Crystal record: La3In4Cl (I4/mcm)

The starting structure is that of La3Ga4Cl (I4/mcm), with Ga replaced by In.

VASP relaxed the cell in PBEsol, with PBE PAW potentials (Cl, In_d, La), a 450 eV cutoff, Gaussian smearing of 0.1 eV. That geometry also served for r2SCAN+rVV10 (VASP). A copy was also relaxed with the machine-learned potential PET-OMat-S.

Computing times, on virtual CPUs of a shared server
Method | k-points | One run
PBEsol (VASP) | 5×5×5 | 4 min on 12 CPUs
r2SCAN+rVV10 (VASP) | 5×5×5 | 16 min on 12 CPUs
PET-OMat-S | n/a | under 1 s on 1 CPU
One run is the wall time to compute the 16-atom cell from scratch, at fixed geometry with those k-points, plus any analysis of its bands, orbitals and charges, which differs between methods.

The density of states is a broadened average over interpolated bands, and can be 20% or more from the value at the Fermi level itself.

Method | Formation energy (eV/atom) | Volume per atom (Å³) | Bulk modulus (GPa) | Density of states within 0.4 eV of E_F (states/eV per atom)
PBEsol | −0.920 | 27.05 | n/a | 0.45
PET-OMat-S | −0.902 | 28.51 | 50 | n/a
r2SCAN+rVV10 | n/a | n/a | n/a | 0.37

It has no band gap in PBEsol, and the states at the Fermi level are mainly La d and In p.

At 0 K, PET-OMat-S finds no imaginary vibration at the zone centre.

The crystal is tetragonal, I4/mcm (No. 140), with a = 8.623 Å, c = 11.641 Å. Its sites are Cl 4c (0, 0, 0); In 16l (0.355, 0.145, 0.1882); La 8h (0.160, 0.340, 0), 4a (0, 0, 1/4).